Relaxed structures: Sc7Ge2Te2

A uniaxial stress strained Sc7Ge2Te2 along [001]. Positive strain is tensile. Indices refer to the conventional cell of the ordered crystal (Imm2). The atoms and the rest of the lattice relaxed, so that the only stress is the imposed one.

Sc7Ge2Te2 (Imm2), relaxed in PBEsol (VASP):
{"group": "Imm2", "cell": {"a": 3.976, "b": 13.71, "c": 8.745}, "sites": [["Ge", "4d", 0, 0.2323, 0.9233], ["Sc", "2a", 0, 0, 0.0009], ["Sc", "4d", 0, 0.1302, 0.4023], ["Sc", "4d", 0, 0.3154, 0.6171], ["Sc", "4d", 0, 0.3501, 0.2422], ["Te", "2a", 0, 0, 0.6607], ["Te", "2b", 0, 0.5, 0.7604]]}

Sc7Ge2Te2 (Imm2), -0.75% uniaxial strain along [001], relaxed in r2SCAN (VASP):
{"group": "Imm2", "cell": {"a": 4.01, "b": 13.94, "c": 8.816}, "sites": [["Ge", "4d", 0, 0.2345, 0.9236], ["Sc", "2a", 0, 0, 0.0001], ["Sc", "4d", 0, 0.13, 0.403], ["Sc", "4d", 0, 0.3161, 0.6161], ["Sc", "4d", 0, 0.3487, 0.2429], ["Te", "2a", 0, 0, 0.6609], ["Te", "2b", 0, 0.5, 0.76]]}

Sc7Ge2Te2 (Imm2), -0.75% uniaxial strain along [001], relaxed in PBEsol (VASP):
{"group": "Imm2", "cell": {"a": 3.981, "b": 13.749, "c": 8.68}, "sites": [["Ge", "4d", 0, 0.2674, 0.9232], ["Sc", "2b", 0, 0.5, 0.0017], ["Sc", "4d", 0, 0.1502, 0.2408], ["Sc", "4d", 0, 0.1841, 0.617], ["Sc", "4d", 0, 0.3697, 0.4027], ["Te", "2a", 0, 0, 0.7612], ["Te", "2b", 0, 0.5, 0.6615]]}

Sc7Ge2Te2 (Imm2), +0.75% uniaxial strain along [001], relaxed in r2SCAN (VASP):
{"group": "Imm2", "cell": {"a": 4.002, "b": 13.851, "c": 8.95}, "sites": [["Ge", "4d", 0, 0.2335, 0.9236], ["Sc", "2a", 0, 0, 0.9988], ["Sc", "4d", 0, 0.1301, 0.4018], ["Sc", "4d", 0, 0.3152, 0.6161], ["Sc", "4d", 0, 0.3499, 0.2463], ["Te", "2a", 0, 0, 0.6586], ["Te", "2b", 0, 0.5, 0.7589]]}

Sc7Ge2Te2 (Imm2), +0.75% uniaxial strain along [001], relaxed in PBEsol (VASP):
{"group": "Imm2", "cell": {"a": 3.97, "b": 13.669, "c": 8.811}, "sites": [["Ge", "4d", 0, 0.268, 0.0767], ["Sc", "2b", 0, 0.5, 0.9999], ["Sc", "4d", 0, 0.1494, 0.7562], ["Sc", "4d", 0, 0.1851, 0.3828], ["Sc", "4d", 0, 0.3698, 0.5981], ["Te", "2a", 0, 0, 0.2403], ["Te", "2b", 0, 0.5, 0.3402]]}

Sc7Ge2Te2 (Imm2), +1.5% uniaxial strain along [001], relaxed in r2SCAN (VASP):
{"group": "Imm2", "cell": {"a": 3.998, "b": 13.803, "c": 9.016}, "sites": [["Ge", "4d", 0, 0.2329, 0.0764], ["Sc", "2a", 0, 0, 0.0016], ["Sc", "4d", 0, 0.1302, 0.599], ["Sc", "4d", 0, 0.3147, 0.3838], ["Sc", "4d", 0, 0.3507, 0.7518], ["Te", "2a", 0, 0, 0.3428], ["Te", "2b", 0, 0.5, 0.2416]]}

Sc7Ge2Te2 (Imm2), +1.5% uniaxial strain along [001], relaxed in PBEsol (VASP):
{"group": "Imm2", "cell": {"a": 3.965, "b": 13.63, "c": 8.877}, "sites": [["Ge", "4d", 0, 0.2316, 0.9234], ["Sc", "2a", 0, 0, 0.9995], ["Sc", "4d", 0, 0.1301, 0.4012], ["Sc", "4d", 0, 0.3143, 0.6174], ["Sc", "4d", 0, 0.3512, 0.2456], ["Te", "2a", 0, 0, 0.6585], ["Te", "2b", 0, 0.5, 0.7589]]}

Sc7Ge2Te2 (Imm2), +1.5% uniaxial strain along [001], other dimensions held, relaxed in r2SCAN (VASP):
{"group": "Imm2", "cell": {"a": 4.005, "b": 13.896, "c": 9.016}, "sites": [["Ge", "4d", 0, 0.2335, 0.9235], ["Sc", "2a", 0, 0, 0.9983], ["Sc", "4d", 0, 0.1302, 0.4016], ["Sc", "4d", 0, 0.3151, 0.616], ["Sc", "4d", 0, 0.3501, 0.2476], ["Te", "2a", 0, 0, 0.6578], ["Te", "2b", 0, 0.5, 0.7584]]}

Sc7Ge2Te2 (Imm2), +1.5% uniaxial strain along [001], other dimensions held, relaxed in PBEsol (VASP):
{"group": "Imm2", "cell": {"a": 3.976, "b": 13.71, "c": 8.877}, "sites": [["Ge", "4d", 0, 0.2321, 0.0767], ["Sc", "2a", 0, 0, 0.0004], ["Sc", "4d", 0, 0.1302, 0.5983], ["Sc", "4d", 0, 0.3147, 0.3829], ["Sc", "4d", 0, 0.3507, 0.7548], ["Te", "2a", 0, 0, 0.3409], ["Te", "2b", 0, 0.5, 0.241]]}
